Relaxed structures: Pr2CN2O2

A uniaxial stress strained Pr2CN2O2 along [11-20]. Positive strain is tensile. Indices refer to the conventional cell of the ordered crystal (P-3m1). The atoms and the rest of the lattice relaxed, so that the only stress is the imposed one.

Pr2CN2O2 (P-3m1), -0.75% uniaxial strain along [11-20], spin-polarized, relaxed in PBEsol (VASP):
{"group": "C2/m", "cell": {"a": 6.692, "b": 3.825, "c": 8.235, "beta": 90.02}, "sites": [["C", "2c", 0, 0, 0.5], ["N", "4i", 0.0001, 0, 0.3499], ["O", "4i", 0.1659, 0.5, 0.8974], ["Pr", "4i", 0.1664, 0.5, 0.1793]]}

Pr2CN2O2 (P-3m1), +0.75% uniaxial strain along [11-20], spin-polarized, relaxed in PBEsol (VASP):
{"group": "C2/m", "cell": {"a": 6.658, "b": 3.883, "c": 8.202, "beta": 90.19}, "sites": [["C", "2c", 0, 0, 0.5], ["N", "4i", 0.0015, 0, 0.3493], ["O", "4i", 0.1678, 0.5, 0.1028], ["Pr", "4i", 0.1662, 0.5, 0.8209]]}

Pr2CN2O2 (P-3m1), +1.5% uniaxial strain along [11-20], spin-polarized, relaxed in PBEsol (VASP):
{"group": "C2/m", "cell": {"a": 6.642, "b": 3.912, "c": 8.186, "beta": 90.35}, "sites": [["C", "2c", 0, 0, 0.5], ["N", "4i", 0.0027, 0, 0.349], ["O", "4i", 0.1689, 0.5, 0.1028], ["Pr", "4i", 0.1658, 0.5, 0.821]]}

Pr2CN2O2 (P-3m1), +1.5% uniaxial strain along [11-20], other dimensions held, spin-polarized, relaxed in PBEsol (VASP):
{"group": "C2/m", "cell": {"a": 6.675, "b": 3.912, "c": 8.218, "beta": 90.0}, "sites": [["C", "2c", 0, 0, 0.5], ["N", "4i", 0.0004, 0, 0.6505], ["O", "4i", 0.1678, 0.5, 0.8964], ["Pr", "4i", 0.1666, 0.5, 0.1789]]}
